NbCo2Al3 (P4/mmm)

The starting structure is a calculated one from the Alexandria database (agm005790383).

Method
Structure relaxed by r2SCAN in our DFT code. Also run on that structure: the hybrid HSE06 (our DFT code). Relaxed separately: PBEsol (our DFT code) and the machine-learned potential SevenNet-l3i5.

Computing times, on virtual CPUs of a shared AMD EPYC server
Method | k-points | One run
r2SCAN (our DFT code) | 13×13×4 | 34 s on 1 CPU
r2SCAN (VASP) | 13×13×4 | not given
PBEsol (our DFT code) | 13×13×4 | 20 s on 1 CPU
MS-PBEl (VASP) | 13×13×4 | not given
r2SCAN (our DFT code, second run) | 13×13×4 | 22 s on 1 CPU
HSE06 (our DFT code) | 12×12×4 | 78 s on 4 CPUs
SevenNet-l3i5 | n/a | under 1 s on 1 CPU
PBEsol+DMFT (w2dynamics) | 12×12×4 | not given
One run is the wall time to compute the 6-atom cell from scratch, at fixed geometry with those k-points, plus any analysis of its bands, orbitals and charges, which differs between methods. DMFT's k-points and times are for primitive cells, which can have fewer atoms, and one run covers its bands and all the iterations of its loop.

The properties listed below are for a state with no moment on Co. HSE06 tends to make a metal's bands too wide and its moments too large, so a GGA is often nearer to measurement. The density of states is a broadened average over interpolated bands, and can be 20% or more from the value at the Fermi level itself.

Properties
Property | r2SCAN | HSE06 | PBEsol | SevenNet-l3i5
Formation energy (eV/atom) | −0.480 | n/a | −0.511 | −0.534
Volume per atom (Å³) | 13.01 | n/a | 12.91 | 13.13
Bulk modulus (GPa) | n/a | n/a | 177 | 164
Density of states at E_F (states/eV per atom) | 0.50 | 0.31 | 0.55 | n/a
Shear modulus (GPa) | n/a | n/a | 102 | 57
Debye temperature from elasticity (K) | n/a | n/a | 570 | 431
Highest phonon at Γ (cm⁻¹) | n/a | n/a | 394 | 396

It has no band gap in r2SCAN, and the states at the Fermi level are mainly Co d. It has none in HSE06 either. Dynamical mean-field theory (PBEsol+DMFT in w2dynamics; U = 7.3 eV and J = 0.88 eV on Co d; U = 3 eV and J = 0.48 eV on Nb d) describes the paramagnet at 600 K. Such results depend on U and J. The paramagnet is a Fermi liquid. It has a mass enhancement of 1.4 and no large unscreened d moment.

Stability
At 0 K, PBEsol finds no imaginary vibration at the zone centre.

Structure
data_NbCo2Al3
_symmetry_space_group_name_H-M 'P4/mmm'
_symmetry_Int_Tables_number 123
_cell_length_a 2.839
_cell_length_b 2.839
_cell_length_c 9.684
_cell_angle_alpha 90
_cell_angle_beta 90
_cell_angle_gamma 90
loop_
_atom_site_label
_atom_site_fract_x
_atom_site_fract_y
_atom_site_fract_z
Al1 0.5 0.5 0.5
Al2 0.5 0.5 0.2094
Co1 0 0 0.3533
Nb1 0 0 0